Computed properties of Mo2CrMn3 (R-3m)

The starting structure is a calculated one from the Alexandria database (agm005845957).

How was it computed?
Our DFT code relaxed the cell in r2SCAN, with our DFT code's soft PAW datasets, plane waves to 500 eV, Gaussian smearing of 0.1 eV. A copy was also relaxed with the hybrid HSE06 (our DFT code), PBEsol (our DFT code) and the machine-learned potential MACE-MPA-0.

Computing times, on virtual CPUs of a shared AMD EPYC server
Method | k-points | One run
r2SCAN (our DFT code) | 10×10×10 | 37 s on 1 CPU
r2SCAN (VASP) | 10×10×10 | not given
PBEsol (our DFT code) | 10×10×10 | 31 s on 1 CPU
MS-PBEl (VASP) | 10×10×10 | not given
r2SCAN+rVV10 (our DFT code) | 10×10×10 | 28 s on 1 CPU
HSE06 (our DFT code) | 8×8×8 | 42 s on 4 CPUs
MACE-MPA-0 | n/a | under 1 s on 1 CPU
One run is the wall time to compute the 6-atom cell from scratch, at fixed geometry with those k-points, plus any analysis of its bands, orbitals and charges, which differs between methods.

The properties listed below are for a state with no moment on Cr or Mn. The formation energy's elemental references include antiferromagnetic fcc Mn. HSE06 tends to make a metal's bands too wide and its moments too large, so a GGA is often nearer to measurement. The density of states is a broadened average over interpolated bands, and can be 20% or more from the value at the Fermi level itself. A review of the runs doubts the formation energy from r2SCAN (our DFT code), r2SCAN+rVV10 (our DFT code) and MS-PBEl (VASP), as the reference from which the result counts may be unsound.

Where are the atoms?
Trigonal, R-3m (No. 166, hexagonal axes), with a = 4.738 Å, c = 11.406 Å
Cr 3a (0, 0, 0)
Mn 9d (0, 1/2, 1/2)
Mo 6c (0, 0, 0.3733)

What does the calculation predict?
Property | Method and value
Formation energy (eV/atom) | r2SCAN gives 0.255, PBEsol gives −0.054, MACE-MPA-0 gives −0.053
Volume per atom (Å³) | r2SCAN gives 12.32, HSE06 gives 12.08, PBEsol gives 12.15, MACE-MPA-0 gives 12.83
Bulk modulus (GPa) | PBEsol gives 299, MACE-MPA-0 gives 207
Density of states at E_F (states/eV per atom) | r2SCAN gives 1.37, HSE06 gives 0.91, PBEsol gives 1.47
Shear modulus (GPa) | PBEsol gives 106, MACE-MPA-0 gives 88
Debye temperature from elasticity (K) | PBEsol gives 491, MACE-MPA-0 gives 449

It has no band gap in r2SCAN, and the states at the Fermi level are mainly Mn d and Mo d. It has none in HSE06 either.

What is known of its stability?
At 0 K, r2SCAN finds no imaginary vibration at the zone centre, though HSE06 finds almost no stiffness against one strain. In r2SCAN it is unstable against its elements.